Relaxed structures: La6NSe3S2

Films of La6NSe3S2 with (010) faces were cut to different thicknesses. Each has the bulk's composition, and bare surfaces. Indices refer to the conventional cell of the ordered crystal (C2/m). On the hexagonal axes of the simpler crystal in which N and S aren't told apart, (010) is of the type {11-20}. The in-plane lattice was held at the bulk's, and all atoms relaxed.

La6NSe3S2 (C2/m), relaxed in PBEsol:
{"group": "C2/m", "cell": {"a": 7.085, "b": 12.263, "c": 7.219, "beta": 109.11}, "sites": [["La", "4i", 0.2368, 0, 0.7769], ["La", "8j", 0.2279, 0.1555, 0.2183], ["N", "2a", 0, 0, 0], ["S", "4g", 0, 0.3342, 0], ["Se", "2d", 0, 0.5, 0.5], ["Se", "4h", 0, 0.1737, 0.5]]}

The (010) surface of La6NSe3S2 (C2/m), 6.1 Å film, relaxed in r2SCAN:
12
Lattice="7.3228 0 0 -2.3512 6.7909 0 0 0 17.2587" pbc="T T F"
Se 2.486 3.395 6.422
S 0 0 6.589
La 5.118 1.887 6.874
La -0.146 4.904 6.874
Se 3.661 0 8.629
La 1.163 1.73 8.629
N -1.176 3.395 8.629
La 3.808 5.061 8.629
La 5.118 1.887 10.385
La -0.146 4.904 10.385
S 0 0 10.669
Se 2.486 3.395 10.837

The (010) surface of La6NSe3S2 (C2/m), 6.1 Å film, relaxed in PBEsol:
12
Lattice="7.2189 -0.0007 0 -2.3185 6.6948 0 0 0 17.2587" pbc="T T F"
Se 2.45 3.347 6.432
S 0 0 6.609
La 5.039 1.852 6.885
La -0.139 4.842 6.885
Se 3.609 0 8.629
La 1.139 1.717 8.629
N -1.159 3.347 8.629
La 3.761 4.977 8.629
La 5.039 1.852 10.374
La -0.139 4.842 10.374
S 0 0 10.649
Se 2.45 3.347 10.827

The (010) surface of La6NSe3S2 (C2/m), 12.3 Å film, relaxed in r2SCAN:
24
Lattice="7.3228 0 0 -2.3512 6.7909 0 0 0 23.3899" pbc="T T F"
Se 2.486 3.395 6.43
S 0 0 6.515
La 5.132 1.899 6.862
La -0.16 4.892 6.862
Se 3.661 0 8.529
N -1.176 3.395 8.453
La 1.093 1.723 8.572
La 3.878 5.068 8.572
La 5.069 1.824 10.539
La -0.098 4.967 10.539
S 0 0 10.675
Se 2.486 3.395 10.734
Se 3.661 0 12.656
S -1.176 3.395 12.715
La 1.078 1.572 12.851
La 3.894 5.219 12.851
La 5.054 1.672 14.818
La -0.082 5.119 14.818
N 0 0 14.937
Se 2.486 3.395 14.861
La 1.016 1.496 16.528
La 3.956 5.295 16.528
S -1.176 3.395 16.875
Se 3.661 0 16.96

The (010) surface of La6NSe3S2 (C2/m), 12.3 Å film, relaxed in PBEsol:
24
Lattice="7.2189 -0.0007 0 -2.3185 6.6948 0 0 0 23.3899" pbc="T T F"
Se 2.45 3.347 6.477
S 0 0 6.594
La 5.052 1.87 6.917
La -0.151 4.824 6.917
N -1.159 3.347 8.519
Se 3.609 0 8.574
La 1.086 1.713 8.622
La 3.815 4.981 8.622
La 4.99 1.798 10.556
La -0.09 4.896 10.556
S 0 0 10.683
Se 2.45 3.347 10.763
Se 3.609 0 12.627
S -1.159 3.347 12.707
La 1.069 1.549 12.834
La 3.831 5.146 12.834
La 4.974 1.633 14.768
Se 2.45 3.347 14.816
La -0.073 5.061 14.768
N 0 0 14.871
La 1.008 1.477 16.472
La 3.892 5.217 16.472
S -1.159 3.347 16.796
Se 3.609 0 16.913

The (010) surface of La6NSe3S2 (C2/m), 18.4 Å film, relaxed in r2SCAN:
36
Lattice="7.3228 0 0 -2.3512 6.7909 0 0 0 29.5211" pbc="T T F"
Se 2.486 3.395 6.379
S 0 0 6.474
La 5.131 1.9 6.82
La -0.16 4.891 6.82
N -1.176 3.395 8.422
Se 3.661 0 8.489
La 1.09 1.733 8.526
La 3.881 5.058 8.526
La 5.072 1.831 10.496
La -0.1 4.959 10.496
S 0 0 10.619
Se 2.486 3.395 10.705
Se 3.661 0 12.626
S -1.176 3.395 12.688
La 1.062 1.548 12.831
La 3.91 5.243 12.831
N 0 0 14.761
La 5.14 1.619 14.761
Se 2.486 3.395 14.761
La -0.168 5.172 14.761
La 1.062 1.548 16.69
La 3.91 5.243 16.69
S -1.176 3.395 16.833
Se 3.661 0 16.895
Se 2.486 3.395 18.816
S 0 0 18.902
La 5.072 1.831 19.025
La -0.1 4.959 19.025
Se 3.661 0 21.032
La 1.09 1.733 20.995
La 3.881 5.058 20.995
N -1.176 3.395 21.099
La 5.131 1.9 22.701
La -0.16 4.891 22.701
S 0 0 23.047
Se 2.486 3.395 23.142

The (010) surface of La6NSe3S2 (C2/m), 18.4 Å film, relaxed in PBEsol:
36
Lattice="7.2189 -0.0007 0 -2.3185 6.6948 0 0 0 29.5211" pbc="T T F"
Se 2.45 3.347 6.469
S 0 0 6.596
La 5.052 1.87 6.921
La -0.152 4.824 6.921
N -1.159 3.347 8.529
Se 3.609 0 8.577
La 1.083 1.723 8.618
La 3.817 4.971 8.618
La 4.992 1.803 10.557
La -0.091 4.891 10.557
S 0 0 10.668
Se 2.45 3.347 10.778
Se 3.609 0 12.645
S -1.159 3.347 12.718
La 1.053 1.527 12.856
La 3.848 5.167 12.856
N 0 0 14.761
La 5.049 1.594 14.761
Se 2.45 3.347 14.761
La -0.148 5.1 14.761
La 1.053 1.527 16.665
La 3.848 5.167 16.665
S -1.159 3.347 16.803
Se 3.609 0 16.876
Se 2.45 3.347 18.743
S 0 0 18.853
La 4.992 1.803 18.964
La -0.091 4.891 18.964
Se 3.609 0 20.944
La 1.083 1.723 20.903
La 3.817 4.971 20.903
N -1.159 3.347 20.992
La 5.052 1.87 22.601
La -0.152 4.824 22.601
S 0 0 22.925
Se 2.45 3.347 23.052
